Ni2Cu3 (Immm)

The starting structure is that of Cu (Fm-3m), with 2/5 of the Cu replaced by Ni in one ordered arrangement.

Method
We optimised the atoms and lattice with plane-wave PBE in VASP, keeping the symmetry. For comparison we relaxed it with the machine-learned potential PET-OMat-S.

Computing times, on virtual CPUs of a shared server
Method | k-points | One run
PBE (VASP) | 16×16×16 | 5.4 min on 8 CPUs
PET-OMat-S | n/a | under 1 s on 1 CPU
One run is the wall time to compute the 5-atom cell from scratch, at fixed geometry with those k-points, plus any analysis of its bands, orbitals and charges, which differs between methods.

The density of states is a broadened average over interpolated bands, and can be 20% or more from the value at the Fermi level itself. The spins were started parallel, and another order may lie lower.

Structure
The crystal is orthorhombic (Immm). Its primitive cell in extended XYZ format, in Å:
5
Lattice="-2.5264 0 0 0 3.5828 0 1.2632 -1.7914 -6.337" pbc="T T T"
Ni -1.263 1.791 -3.776
Ni 0 0 -2.561
Cu -1.263 1.791 -1.295
Cu 0 0 0
Cu 0 0 -5.043

Properties
Property | Method and value
Formation energy (eV/atom) | PBE gives 0.016, PET-OMat-S gives 0.013
Spin moment per atom (μB) | PBE gives 0.08
Volume per atom (Å³) | PBE gives 11.47, PET-OMat-S gives 11.29
Bulk modulus (GPa) | PET-OMat-S gives 167
Density of states at E_F (states/eV per atom) | PBE gives 0.91

It has no band gap in PBE, and the states at the Fermi level are mainly Ni d.

Stability
At 0 K, PET-OMat-S finds no imaginary vibration in a supercell of 80 atoms.